Relaxed structures: TiRu2Al

The amount of Ag in TiRu2Al was varied, by putting it in place of one Ru atom in cells of 32, 16 and 8 atoms. In each cell the atoms and the lattice relaxed.

Ag substituting for Ru in TiRu2Al (P4/mmm), 6.25% Ag, relaxed in PBEsol:
{"group": "I4mm", "cell": {"a": 8.562, "c": 12.031}, "sites": [["Ag", "2a", 0, 0, 0.6193], ["Al", "8d", 0, 0.2497, 0.0006], ["Al", "8d", 0, 0.2584, 0.4967], ["Ru", "2a", 0, 0, 0.1255], ["Ru", "2a", 0, 0, 0.3773], ["Ru", "2a", 0, 0, 0.8748], ["Ru", "4b", 0, 0.5, 0.1243], ["Ru", "4b", 0, 0.5, 0.3743], ["Ru", "8c", 0.248, 0.248, 0.6239], ["Ru", "8c", 0.2496, 0.2496, 0.3763], ["Ti", "8d", 0, 0.2489, 0.2496], ["Ti", "8d", 0, 0.2561, 0.7543]]}

Ag substituting for Ru in TiRu2Al (P4/mmm), 12.5% Ag, relaxed in PBEsol:
{"group": "I4mm", "cell": {"a": 6.083, "c": 12.026}, "sites": [["Ag", "2a", 0, 0, 0.1171], ["Al", "8c", 0.2398, 0.2398, 0.4976], ["Ru", "2a", 0, 0, 0.3701], ["Ru", "2a", 0, 0, 0.6256], ["Ru", "2a", 0, 0, 0.8781], ["Ru", "4b", 0, 0.5, 0.1256], ["Ru", "4b", 0, 0.5, 0.3771], ["Ti", "8c", 0.2452, 0.2452, 0.7533]]}

Ag substituting for Ru in TiRu2Al (P4/mmm), 25% Ag, relaxed in PBEsol:
8
Lattice="0 -4.3203 0 0 0 -4.3203 6.0808 -2.1602 2.1602" pbc="T T T"
Ru 1.482 -4.32 -2.16
Ru 4.553 -4.32 -2.16
Al 3.1 -2.16 -2.16
Ti 6.002 -2.16 -2.16
Al 3.1 -4.32 0
Ti 6.002 -4.32 0
Ag 1.618 -2.16 0
Ru 4.547 -2.16 0
